Relaxed structures: BaPd4Bi2

In BaPd4Bi2, one Bi atom in 8 was replaced by Sn or Pb. All runs used one cell of 28 atoms, in which the atoms and the lattice relaxed.

Sn substituting for Bi in BaPd4Bi2 (P42/mnm), 1 in 8, relaxed in r2SCAN:
{"group": "Amm2", "cell": {"a": 8.378, "b": 12.156, "c": 12.22}, "sites": [["Ba", "2a", 0, 0, 0.9992], ["Ba", "2b", 0.5, 0, 0.0004], ["Ba", "4c", 0.2504, 0, 0.4998], ["Bi", "2a", 0, 0, 0.7221], ["Bi", "2b", 0.5, 0, 0.2776], ["Bi", "2b", 0.5, 0, 0.7237], ["Bi", "8f", 0.2492, 0.2224, 0.0001], ["Pd", "4d", 0, 0.2097, 0.3636], ["Pd", "4d", 0, 0.2227, 0.6384], ["Pd", "4e", 0.5, 0.2208, 0.363], ["Pd", "4e", 0.5, 0.2228, 0.6374], ["Pd", "8f", 0.2443, 0.1319, 0.221], ["Pd", "8f", 0.2498, 0.1404, 0.7783], ["Sn", "2a", 0, 0, 0.2749]]}

Sn substituting for Bi in BaPd4Bi2 (P42/mnm), 1 in 8, relaxed in PBEsol:
{"group": "Amm2", "cell": {"a": 8.428, "b": 11.9, "c": 11.952}, "sites": [["Ba", "2a", 0, 0, 0.9985], ["Ba", "2b", 0.5, 0, 0.9992], ["Ba", "4c", 0.2496, 0, 0.4984], ["Bi", "2a", 0, 0, 0.719], ["Bi", "2b", 0.5, 0, 0.2787], ["Bi", "2b", 0.5, 0, 0.7198], ["Bi", "8f", 0.2493, 0.2201, 0.0005], ["Pd", "4d", 0, 0.2135, 0.365], ["Pd", "4d", 0, 0.2247, 0.6374], ["Pd", "4e", 0.5, 0.2231, 0.3646], ["Pd", "4e", 0.5, 0.225, 0.6366], ["Pd", "8f", 0.2453, 0.1322, 0.224], ["Pd", "8f", 0.2499, 0.1378, 0.7767], ["Sn", "2a", 0, 0, 0.2758]]}

Sn substituting for Bi in BaPd4Bi2 (P42/mnm), 1 in 8, relaxed in HSE06:
{"group": "Amm2", "cell": {"a": 8.369, "b": 12.121, "c": 12.165}, "sites": [["Ba", "2a", 0, 0, 0.9977], ["Ba", "2b", 0.5, 0, 0.9994], ["Ba", "4c", 0.2517, 0, 0.4988], ["Bi", "2a", 0, 0, 0.7202], ["Bi", "2b", 0.5, 0, 0.2756], ["Bi", "2b", 0.5, 0, 0.7234], ["Bi", "8f", 0.2493, 0.2225, 0.0007], ["Pd", "4d", 0, 0.2096, 0.3661], ["Pd", "4d", 0, 0.2215, 0.6361], ["Pd", "4e", 0.5, 0.2208, 0.3658], ["Pd", "4e", 0.5, 0.2214, 0.6354], ["Pd", "8f", 0.2442, 0.1313, 0.2211], ["Pd", "8f", 0.2494, 0.1367, 0.7797], ["Sn", "2a", 0, 0, 0.2733]]}

Pb substituting for Bi in BaPd4Bi2 (P42/mnm), 1 in 8, relaxed in r2SCAN:
{"group": "Amm2", "cell": {"a": 8.411, "b": 12.198, "c": 12.197}, "sites": [["Ba", "2a", 0, 0, 0.9983], ["Ba", "2b", 0.5, 0, 0.9999], ["Ba", "4c", 0.2514, 0, 0.4995], ["Bi", "2a", 0, 0, 0.7207], ["Bi", "2b", 0.5, 0, 0.2771], ["Bi", "2b", 0.5, 0, 0.7226], ["Bi", "8f", 0.2495, 0.2221, 0.0005], ["Pb", "2a", 0, 0, 0.2765], ["Pd", "4d", 0, 0.2181, 0.3631], ["Pd", "4d", 0, 0.2224, 0.6378], ["Pd", "4e", 0.5, 0.2203, 0.6366], ["Pd", "4e", 0.5, 0.2222, 0.3635], ["Pd", "8f", 0.2498, 0.1375, 0.7786], ["Pd", "8f", 0.2499, 0.137, 0.2218]]}

Pb substituting for Bi in BaPd4Bi2 (P42/mnm), 1 in 8, relaxed in PBEsol:
{"group": "Amm2", "cell": {"a": 8.458, "b": 11.942, "c": 11.934}, "sites": [["Ba", "2a", 0, 0, 0.9979], ["Ba", "2b", 0.5, 0, 0.9992], ["Ba", "4c", 0.251, 0, 0.4987], ["Bi", "2a", 0, 0, 0.7179], ["Bi", "2b", 0.5, 0, 0.2787], ["Bi", "2b", 0.5, 0, 0.7195], ["Bi", "8f", 0.2496, 0.2199, 0.0008], ["Pb", "2a", 0, 0, 0.2777], ["Pd", "4d", 0, 0.221, 0.3644], ["Pd", "4d", 0, 0.2243, 0.6366], ["Pd", "4e", 0.5, 0.2229, 0.6358], ["Pd", "4e", 0.5, 0.2243, 0.3649], ["Pd", "8f", 0.2499, 0.1356, 0.7769], ["Pd", "8f", 0.2501, 0.1364, 0.2244]]}

Pb substituting for Bi in BaPd4Bi2 (P42/mnm), 1 in 8, relaxed in HSE06:
{"group": "Amm2", "cell": {"a": 8.423, "b": 12.144, "c": 12.127}, "sites": [["Ba", "2a", 0, 0, 0.9974], ["Ba", "2b", 0.5, 0, 0.9996], ["Ba", "4c", 0.2526, 0, 0.4993], ["Bi", "2a", 0, 0, 0.7196], ["Bi", "2b", 0.5, 0, 0.2763], ["Bi", "2b", 0.5, 0, 0.7229], ["Bi", "8f", 0.2496, 0.2221, 0.0008], ["Pb", "2a", 0, 0, 0.2759], ["Pd", "4d", 0, 0.2185, 0.3654], ["Pd", "4d", 0, 0.222, 0.6352], ["Pd", "4e", 0.5, 0.2196, 0.6343], ["Pd", "4e", 0.5, 0.2224, 0.3662], ["Pd", "8f", 0.2495, 0.1347, 0.7791], ["Pd", "8f", 0.2501, 0.1352, 0.2218]]}
